Relaxed structures: KScO2

Films of KScO2 with (11-20) faces were cut to different thicknesses. Each has the bulk's composition, and bare surfaces. Indices refer to the conventional cell of the ordered crystal (R-3m). The in-plane lattice was held at the bulk's, and all atoms relaxed.

The (11-20) surface of KScO2 (R-3m), 4.8 Å film, relaxed in PBEsol (VASP):
12
Lattice="6.3437 -0.0003 0 -1.6198 5.3112 0 0 0 16.1973" pbc="T T F"
K -0.81 2.656 6.163
O 1.693 1.31 6.546
O 3.031 4.001 6.546
Sc 3.172 0 6.692
K 0 0 8.099
O 3.999 1.222 8.099
Sc 2.362 2.655 8.099
O 0.725 4.089 8.099
Sc 3.172 0 9.506
O 1.693 1.31 9.651
O 3.031 4.001 9.651
K -0.81 2.656 10.034

The (11-20) surface of KScO2 (R-3m), 4.8 Å film, relaxed in LDA (CP2K):
12
Lattice="6.2356 -0.0083 0 -1.5988 5.2424 0 0 0 16.1973" pbc="T T F"
K -0.799 2.621 6.223
O 1.65 1.293 6.575
O 2.986 3.942 6.575
Sc 3.118 -0.004 6.7
K 0 0 8.099
O 3.937 1.201 8.099
Sc 2.318 2.617 8.099
O 0.7 4.033 8.099
Sc 3.118 -0.004 9.497
O 1.65 1.293 9.622
O 2.986 3.942 9.622
K -0.799 2.621 9.974

The (11-20) surface of KScO2 (R-3m), 6.4 Å film, relaxed in PBEsol (VASP):
16
Lattice="6.3437 -0.0003 0 -1.6198 5.3112 0 0 0 17.796" pbc="T T F"
K -0.81 2.656 6.094
O 1.664 1.3 6.519
O 3.06 4.011 6.519
Sc 3.172 0 6.823
Sc 2.362 2.655 7.839
K 0 0 8.06
O 3.969 1.276 8.076
O 0.755 4.035 8.076
O 1.565 1.379 9.72
K -0.81 2.656 9.736
O 3.159 3.932 9.72
Sc 3.172 0 9.957
Sc 2.362 2.655 10.973
O 3.87 1.356 11.277
O 0.854 3.955 11.277
K 0 0 11.702

The (11-20) surface of KScO2 (R-3m), 6.4 Å film, relaxed in LDA (CP2K):
16
Lattice="6.2356 -0.0083 0 -1.5988 5.2424 0 0 0 17.796" pbc="T T F"
K -0.799 2.621 6.179
O 1.616 1.282 6.571
O 3.02 3.952 6.571
Sc 3.118 -0.004 6.828
Sc 2.318 2.617 7.882
K 0 0 8.086
O 3.905 1.242 8.09
O 0.732 3.992 8.09
O 1.531 1.371 9.706
K -0.799 2.621 9.71
O 3.106 3.863 9.706
Sc 3.118 -0.004 9.914
Sc 2.318 2.617 10.968
O 3.82 1.331 11.225
O 0.817 3.904 11.225
K 0 0 11.617

The (11-20) surface of KScO2 (R-3m), 8.0 Å film, relaxed in PBEsol (VASP):
20
Lattice="6.3437 -0.0003 0 -1.6198 5.3112 0 0 0 19.3946" pbc="T T F"
K -0.81 2.656 6.083
O 1.671 1.309 6.541
O 3.053 4.002 6.541
Sc 3.172 0 6.747
K 0 0 8.027
Sc 2.362 2.655 7.997
O 3.982 1.218 8.086
O 0.742 4.093 8.086
Sc 3.172 0 9.697
O 1.644 1.441 9.697
K -0.81 2.656 9.697
O 3.08 3.87 9.697
O 3.982 1.218 11.309
O 0.742 4.093 11.309
K 0 0 11.367
Sc 2.362 2.655 11.397
Sc 3.172 0 12.648
O 1.671 1.309 12.853
O 3.053 4.002 12.853
K -0.81 2.656 13.312

The (11-20) surface of KScO2 (R-3m), 8.0 Å film, relaxed in LDA (CP2K):
20
Lattice="6.2356 -0.0083 0 -1.5988 5.2424 0 0 0 19.3946" pbc="T T F"
K -0.799 2.621 6.179
O 1.626 1.289 6.597
O 3.011 3.945 6.597
Sc 3.118 -0.004 6.772
Sc 2.318 2.617 8.026
K 0 0 8.069
O 3.92 1.197 8.106
O 0.717 4.037 8.106
Sc 3.118 -0.004 9.697
O 1.606 1.421 9.697
K -0.799 2.621 9.697
O 3.031 3.814 9.697
K 0 0 11.325
O 3.92 1.197 11.288
O 0.717 4.037 11.288
Sc 2.318 2.617 11.368
Sc 3.118 -0.004 12.623
O 1.626 1.289 12.798
O 3.011 3.945 12.798
K -0.799 2.621 13.216

The (11-20) surface of KScO2 (R-3m), 9.6 Å film, relaxed in PBEsol (VASP):
24
Lattice="6.3437 -0.0003 0 -1.6198 5.3112 0 0 0 20.9933" pbc="T T F"
K -0.81 2.656 6.062
O 1.666 1.306 6.527
O 3.058 4.005 6.527
Sc 3.172 0 6.784
Sc 2.362 2.655 7.918
K 0 0 8.009
O 3.983 1.247 8.071
O 0.741 4.064 8.071
O 1.612 1.441 9.695
K -0.81 2.656 9.655
O 3.112 3.87 9.695
Sc 3.172 0 9.832
Sc 2.362 2.655 11.162
K 0 0 11.338
O 3.922 1.214 11.299
O 0.802 4.097 11.299
O 1.551 1.408 12.922
O 3.173 3.903 12.922
K -0.81 2.656 12.985
Sc 3.172 0 13.075
Sc 2.362 2.655 14.209
O 3.867 1.349 14.466
O 0.856 3.962 14.466
K 0 0 14.932

The (11-20) surface of KScO2 (R-3m), 9.6 Å film, relaxed in LDA (CP2K):
24
Lattice="6.2356 -0.0083 0 -1.5988 5.2424 0 0 0 20.9933" pbc="T T F"
K -0.799 2.621 6.17
O 1.621 1.287 6.597
O 3.016 3.947 6.597
Sc 3.118 -0.004 6.816
Sc 2.318 2.617 7.971
K 0 0 8.066
O 3.919 1.22 8.108
O 0.718 4.014 8.108
O 1.574 1.421 9.707
K -0.799 2.621 9.674
O 3.063 3.813 9.707
Sc 3.118 -0.004 9.826
Sc 2.318 2.617 11.168
K 0 0 11.32
O 3.862 1.191 11.287
O 0.775 4.043 11.287
O 1.517 1.393 12.886
K -0.799 2.621 12.928
O 3.12 3.842 12.886
Sc 3.118 -0.004 13.022
Sc 2.318 2.617 14.177
O 3.815 1.326 14.396
O 0.822 3.908 14.396
K 0 0 14.823
